Relaxed structures: CsCd4As3

One point defect at a time was put into CsCd4As3: Cs vacancy; As vacancy (4-fold site); Cd vacancy (4-fold site). The perfect cell has 32 atoms. Its lattice was held, and the atoms relaxed.

A neutral Cs vacancy in CsCd4As3 (R-3m), 32-atom cell, relaxed in r2SCAN:
{"group": "R-3m", "cell": {"a": 9.033, "c": 38.502}, "sites": [["As", "3b", 0, 0, 0.5], ["As", "6c", 0, 0, 0.2649], ["As", "9d", 0, 0.5, 0.5], ["As", "18h", 0.0008, 0.5004, 0.265], ["Cd", "6c", 0, 0, 0.1963], ["Cd", "6c", 0, 0, 0.4179], ["Cd", "18h", 0.001, 0.5005, 0.8036], ["Cd", "18h", 0.003, 0.5015, 0.5849], ["Cs", "9e", 0, 0.5, 0]]}

A neutral Cs vacancy in CsCd4As3 (R-3m), 32-atom cell, relaxed in PBEsol:
{"group": "R-3m", "cell": {"a": 8.954, "c": 37.733}, "sites": [["As", "3b", 0, 0, 0.5], ["As", "6c", 0, 0, 0.2658], ["As", "9d", 0, 0.5, 0.5], ["As", "18h", 0.0002, 0.5001, 0.2661], ["Cd", "6c", 0, 0, 0.1962], ["Cd", "6c", 0, 0, 0.4183], ["Cd", "18h", 0.0001, 0.5001, 0.8035], ["Cd", "18h", 0.0025, 0.5013, 0.5836], ["Cs", "9e", 0, 0.5, 0]]}

A neutral As vacancy (4-fold site) in CsCd4As3 (R-3m), 32-atom cell, relaxed in r2SCAN:
{"group": "R3m", "cell": {"a": 9.033, "c": 38.502}, "sites": [["As", "3a", 0, 0, 0.2306], ["As", "3a", 0, 0, 0.9963], ["As", "9b", 0.001, 0.5005, 0.7651], ["As", "9b", 0.0104, 0.5052, 0.0014], ["As", "9b", 0.168, 0.3359, 0.5699], ["Cd", "3a", 0, 0, 0.0837], ["Cd", "3a", 0, 0, 0.3022], ["Cd", "3a", 0, 0, 0.7304], ["Cd", "3a", 0, 0, 0.9222], ["Cd", "9b", 0.0026, 0.5013, 0.9126], ["Cd", "9b", 0.0229, 0.5115, 0.694], ["Cd", "9b", 0.0253, 0.5127, 0.0757], ["Cd", "9b", 0.044, 0.522, 0.3055], ["Cs", "3a", 0, 0, 0.499], ["Cs", "9b", 0.0133, 0.5066, 0.499]]}

A neutral As vacancy (4-fold site) in CsCd4As3 (R-3m), 32-atom cell, relaxed in PBEsol:
{"group": "R3m", "cell": {"a": 8.954, "c": 37.733}, "sites": [["As", "3a", 0, 0, 0.23], ["As", "3a", 0, 0, 0.9967], ["As", "9b", 0.0015, 0.5008, 0.7663], ["As", "9b", 0.0067, 0.5033, 0.0012], ["As", "9b", 0.1677, 0.3354, 0.5684], ["Cd", "3a", 0, 0, 0.0824], ["Cd", "3a", 0, 0, 0.3023], ["Cd", "3a", 0, 0, 0.7229], ["Cd", "3a", 0, 0, 0.9208], ["Cd", "9b", 0.0027, 0.5014, 0.9143], ["Cd", "9b", 0.0174, 0.5087, 0.6945], ["Cd", "9b", 0.0206, 0.5103, 0.0769], ["Cd", "9b", 0.0317, 0.5158, 0.3052], ["Cs", "3a", 0, 0, 0.4994], ["Cs", "9b", 0.01, 0.505, 0.4995]]}

A neutral Cd vacancy (4-fold site) in CsCd4As3 (R-3m), 32-atom cell, relaxed in r2SCAN:
{"group": "R3m", "cell": {"a": 9.033, "c": 38.502}, "sites": [["As", "3a", 0, 0, 0.2351], ["As", "3a", 0, 0, 0.7665], ["As", "3a", 0, 0, 0.9958], ["As", "9b", 0.0075, 0.5037, 0.0018], ["As", "9b", 0.1672, 0.3345, 0.5707], ["As", "9b", 0.1695, 0.3391, 0.0965], ["Cd", "3a", 0, 0, 0.0877], ["Cd", "3a", 0, 0, 0.3063], ["Cd", "3a", 0, 0, 0.9228], ["Cd", "9b", 0.0027, 0.5013, 0.9168], ["Cd", "9b", 0.0226, 0.5113, 0.6947], ["Cd", "9b", 0.0422, 0.5211, 0.3067], ["Cd", "9b", 0.1757, 0.3513, 0.41], ["Cs", "3a", 0, 0, 0.4985], ["Cs", "9b", 0.0055, 0.5027, 0.4998]]}

A neutral Cd vacancy (4-fold site) in CsCd4As3 (R-3m), 32-atom cell, relaxed in PBEsol:
{"group": "R3m", "cell": {"a": 8.954, "c": 37.733}, "sites": [["As", "3a", 0, 0, 0.234], ["As", "3a", 0, 0, 0.767], ["As", "3a", 0, 0, 0.9956], ["As", "9b", 0.0054, 0.5027, 0.0017], ["As", "9b", 0.167, 0.3339, 0.5693], ["As", "9b", 0.1698, 0.3395, 0.0975], ["Cd", "3a", 0, 0, 0.0866], ["Cd", "3a", 0, 0, 0.3063], ["Cd", "3a", 0, 0, 0.9214], ["Cd", "9b", 0.0032, 0.5016, 0.9179], ["Cd", "9b", 0.0194, 0.5097, 0.6948], ["Cd", "9b", 0.0353, 0.5176, 0.3062], ["Cd", "9b", 0.175, 0.35, 0.4107], ["Cs", "3a", 0, 0, 0.4989], ["Cs", "9b", 0.0043, 0.5022, 0.4997]]}
